Orthorhombic BaSrCu3O5 from first principles

BaSrCu3O5 was built from Sr2Cu3O5 (Cmmm) by replacing 50% of the Sr by Ba in an ordered pattern.

We optimised the atoms and lattice with plane-wave r2SCAN in VASP, keeping the symmetry. For comparison we relaxed it with PBEsol (Quantum ESPRESSO) and the machine-learned potential SevenNet-0.

Computing times, on virtual CPUs of a shared Intel Xeon server
Method | k-points | One run
r2SCAN (VASP) | 9×8×8 | not given
r2SCAN (GPAW) | 9×8×8 | 20 min on 8 CPUs
PBEsol (Quantum ESPRESSO) | 9×8×8 | not given
r2SCAN-L (VASP) | 9×8×8 | not given
SevenNet-0 | n/a | under 1 s on 1 CPU
PBEsol+DMFT (w2dynamics) | 10×10×10 | not given
One run is the wall time to compute the 10-atom cell from scratch, at fixed geometry with those k-points, plus any analysis of its bands, orbitals and charges, which differs between methods. DMFT's k-points and times are for primitive cells, which can have fewer atoms, and one run covers its bands and all the iterations of its loop.

The density of states is a broadened average over interpolated bands, and can be 20% or more from the value at the Fermi level itself. The k-mesh alone can make changes of about 3% in the density of states, so its trend here is hardly resolved.

data_BaSrCu3O5
_symmetry_space_group_name_H-M 'Amm2'
_symmetry_Int_Tables_number 38
_cell_length_a 3.664
_cell_length_b 3.963
_cell_length_c 19.46
_cell_angle_alpha 90
_cell_angle_beta 90
_cell_angle_gamma 90
loop_
_atom_site_label
_atom_site_fract_x
_atom_site_fract_y
_atom_site_fract_z
O1 0.5 0 0.0047
O2 0.5 0 0.7935
O3 0.5 0 0.2019
O4 0.5 0 0.6016
O5 0.5 0 0.3986
Cu1 0.5 0 0.5013
Cu2 0.5 0 0.6977
Cu3 0.5 0 0.2997
Ba1 0 0 0.8985
Sr1 0 0 0.1024

Formation energy (eV/atom): r2SCAN gives −1.654, PBEsol gives −1.494, SevenNet-0 gives −1.470
Volume per atom (Å³): r2SCAN gives 14.13, PBEsol gives 13.88, SevenNet-0 gives 14.55
Density of states within 0.4 eV of E_F (states/eV per atom): r2SCAN gives 0.26, PBEsol gives 0.28

It has no band gap in r2SCAN, and the states at the Fermi level are mainly Cu d and O p. The hybrid HSE06 in the program VASP has no result, as it failed a test of convergence. Dynamical mean-field theory (PBEsol+DMFT in w2dynamics; U = 9.4 eV and J = 0.98 eV on Cu d; a static U of 8 eV on O p) describes the paramagnet at 600 K. Such results depend on U and J, and some true Mott insulators stay metals. The paramagnet is a Fermi liquid. It has a mass enhancement of 3.2 and no large unscreened d moment. These are doubtful, since the loop parted the Cu sites' d counts by 0.7 electrons, which may be an artefact of its fixed density.

At 0 K, SevenNet-0 finds almost no stiffness against one strain. Its r2SCAN energy of mixing from Sr2Cu3O5 and Ba2Cu3O5 in the Cmmm structure is +14 meV/atom.